Ir2Ni6GeSi3 (Pm)

Ir2Ni6GeSi3 was built from Pt2Ni6GeSi3 (Pm; itself made from Ni2Si by substitution) by replacing Pt by Ir.

PBEsol: plane-wave DFT (our DFT code), gave the structure
SevenNet-l3i5: machine-learned potential, relaxed for itself

Computing times, on virtual CPUs of a shared Intel Xeon (Granite Rapids) server
Method | k-points | One run
PBEsol (our DFT code) | 6×8×4 | 2.8 min on 2 CPUs
r2SCAN (VASP) | 6×8×4 | not given
SevenNet-l3i5 | n/a | under 1 s on 1 CPU
One run is the wall time to compute the 12-atom cell from scratch, at fixed geometry with those k-points, plus any analysis of its bands, orbitals and charges, which differs between methods.

The properties listed below are for a state with no moment on Ni. The density of states is a broadened average over interpolated bands, and can be 20% or more from the value at the Fermi level itself. A review of the runs doubts the density of states, as the average over energy may be far from the value at the Fermi level itself, and can even change the other way.

Formation energy (eV/atom): PBEsol gives −0.531, SevenNet-l3i5 gives −0.498
Volume per atom (Å³): PBEsol gives 11.65, SevenNet-l3i5 gives 12.23
Bulk modulus (GPa): SevenNet-l3i5 gives 180
Density of states within 0.4 eV of E_F (states/eV per atom): PBEsol gives 0.44

It has no band gap in PBEsol, and the states at the Fermi level are mainly Ni d and Ir d.

At 0 K, SevenNet-l3i5 finds no imaginary vibration in a supercell of 48 atoms.

data_Ir2Ni6GeSi3
_symmetry_space_group_name_H-M 'Pm'
_symmetry_Int_Tables_number 6
_cell_length_a 5.168
_cell_length_b 3.729
_cell_length_c 7.254
_cell_angle_alpha 90
_cell_angle_beta 90.36
_cell_angle_gamma 90
loop_
_atom_site_label
_atom_site_fract_x
_atom_site_fract_y
_atom_site_fract_z
Si1 0.7074 0.5 0.38
Si2 0.7735 0 0.8884
Si3 0.2263 0.5 0.1096
Ni1 0.4573 0 0.2894
Ni2 0.5417 0.5 0.7231
Ni3 0.0444 0.5 0.8075
Ni4 0.3388 0 0.9391
Ni5 0.6523 0.5 0.0629
Ni6 0.1724 0.5 0.4306
Ge1 0.2966 0 0.6149
Ir1 0.9632 0 0.1918
Ir2 0.826 0 0.5625